Crystal record: MgHgPb2As4 (I-4)

MgHgPb2As4 was built from MgHgSn2As4 (I-4) by replacing Sn by Pb.

Method
Structure relaxed by r2SCAN in the program VASP. Relaxed separately: PBEsol (VASP) and the machine-learned potential MACE-MPA-0.

Computing times, on virtual CPUs of a shared Intel Xeon server
Method | k-points | One run
r2SCAN (VASP) | 6×6×6 | not given
PBEsol (VASP) | 6×6×6 | not given
TASK (GPAW) | 6×6×6 | 5.2 min on 4 CPUs
HSE06 (VASP) | 3×3×3 | not given
MACE-MPA-0 | n/a | under 1 s on 1 CPU
One run is the wall time to compute the 8-atom cell from scratch, at fixed geometry with those k-points, plus any analysis of its bands, orbitals and charges, which differs between methods. Semilocal runs correct the energies, forces and stresses of HSE06 (VASP) for a coarse k-mesh, and a single run's time leaves them out.

Structure
The crystal is tetragonal (I-4). Its primitive cell in extended XYZ format, in Å:
8
Lattice="-3.0966 3.0966 6.1867 3.0966 -3.0966 6.1867 3.0966 3.0966 -6.1867" pbc="T T T"
Mg 0 0 0
As 1.477 4.662 -1.531
As 1.566 1.62 7.718
As 1.62 -1.566 4.656
As 1.531 1.477 1.531
Pb 0 0 6.187
Pb 0 3.097 3.093
Hg 3.097 0 3.093

Mg has 4 As at 2.62 Å; Hg has 4 As at 2.66 Å.

Properties
Property | Method and value
Formation energy (eV/atom) | r2SCAN gives −0.098, PBEsol gives 0.029, MACE-MPA-0 gives 0.027
Volume per atom (Å³) | r2SCAN gives 29.66, PBEsol gives 29.37, MACE-MPA-0 gives 30.44
Bulk modulus (GPa) | r2SCAN gives 48, PBEsol gives 48, MACE-MPA-0 gives 44
Shear modulus (GPa) | r2SCAN gives 20, PBEsol gives 17, MACE-MPA-0 gives 9
Debye temperature from elasticity (K) | r2SCAN gives 189, PBEsol gives 175, MACE-MPA-0 gives 129
Highest TO phonon at Γ (cm⁻¹) | PBEsol gives 283, MACE-MPA-0 gives 284

It has no band gap in r2SCAN. GAM in the program VASP disagrees on the formation energy, giving 0.170 eV/atom. The hybrid r2SCAN50 in the program VASP has no result, as it failed a test of convergence.

Stability
At 0 K, PBEsol finds no imaginary vibration at the zone centre.